Relaxed structures: AlSc2N3

In AlSc2N3, every Sc atom was replaced by Ga or In. Each began in the structure of AlSc2N3, and the atoms and the lattice relaxed within its symmetry.

AlSc2N3 (P-3m1), relaxed in PBE (VASP):
{"group": "P-3m1", "cell": {"a": 3.105, "c": 7.554}, "sites": [["Al", "1b", 0, 0, 0.5], ["N", "1a", 0, 0, 0], ["N", "2d", "1/3", "2/3", 0.35], ["Sc", "2d", "1/3", "2/3", 0.8248]]}

AlGa2N3 (P-3m1), relaxed in PBE (VASP):
{"group": "P-3m1", "cell": {"a": 2.974, "c": 7.292}, "sites": [["Al", "1b", 0, 0, 0.5], ["Ga", "2d", "1/3", "2/3", 0.8299], ["N", "1a", 0, 0, 0], ["N", "2d", "1/3", "2/3", 0.3429]]}

AlGa2N3 (P-3m1), relaxed in r2SCAN (VASP):
{"group": "P-3m1", "cell": {"a": 2.944, "c": 7.216}, "sites": [["Al", "1b", 0, 0, 0.5], ["Ga", "2d", "1/3", "2/3", 0.8301], ["N", "1a", 0, 0, 0], ["N", "2d", "1/3", "2/3", 0.3421]]}

AlGa2N3 (P-3m1), held on the lattice of AlSc2N3, relaxed in PBE (VASP):
{"group": "P-3m1", "cell": {"a": 3.105, "c": 7.554}, "sites": [["Al", "1b", 0, 0, 0.5], ["Ga", "2d", "1/3", "2/3", 0.83], ["N", "1a", 0, 0, 0], ["N", "2d", "1/3", "2/3", 0.3432]]}

AlGa2N3 (P-3m1), held on the lattice of AlSc2N3, relaxed in r2SCAN (VASP):
{"group": "P-3m1", "cell": {"a": 3.091, "c": 7.53}, "sites": [["Al", "1b", 0, 0, 0.5], ["Ga", "2d", "1/3", "2/3", 0.8301], ["N", "1a", 0, 0, 0], ["N", "2d", "1/3", "2/3", 0.3423]]}
